Tetragonal LaGaAs from first principles

The starting structure is that of CeGe2 (I4_1/amd), with Ce replaced by La and Ge replaced by equal parts of Ga and As in one ordered arrangement.

The geometry is from PBEsol (VASP, 450 eV cutoff) under symmetry constraints. Values from the machine-learned potential PET-OMat-S follow a separate relaxation.

Computing times, on virtual CPUs of a shared server
Method | k-points | One run
PBEsol (VASP) | 9×9×9 | 3.9 min on 1 CPU
PET-OMat-S | n/a | under 1 s on 1 CPU
One run is the wall time to compute the 6-atom cell from scratch, at fixed geometry with those k-points, plus any analysis of its bands, orbitals and charges, which differs between methods.

A machine-learned potential finds that this structure, once disturbed, distorts and gains at least 6 meV per atom. The density of states is a broadened average over interpolated bands, and can be 20% or more from the value at the Fermi level itself.

The crystal is tetragonal (I-4m2). Its primitive cell in POSCAR format:
LaGaAs
1.0
0 0 -4.1189
0 -4.1189 0
-8.1187 2.0595 2.0595
Ga As La
2 2 2
Direct
0.674 0.174 0.348
0.826 0.326 0.652
0.091 0.091 0.1819
0.909 0.909 0.8181
0.25 0.75 0.5
0.5 0.5 0

At 0 K, PET-OMat-S finds it unstable, with imaginary vibration at the zone centre (down to 40i cm⁻¹).

Property | PBEsol | PET-OMat-S
Formation energy (eV/atom) | −0.883 | −0.845
Volume per atom (Å³) | 22.96 | 24.21
Density of states at E_F (states/eV per atom) | 0.30 | n/a

It has no band gap in PBEsol.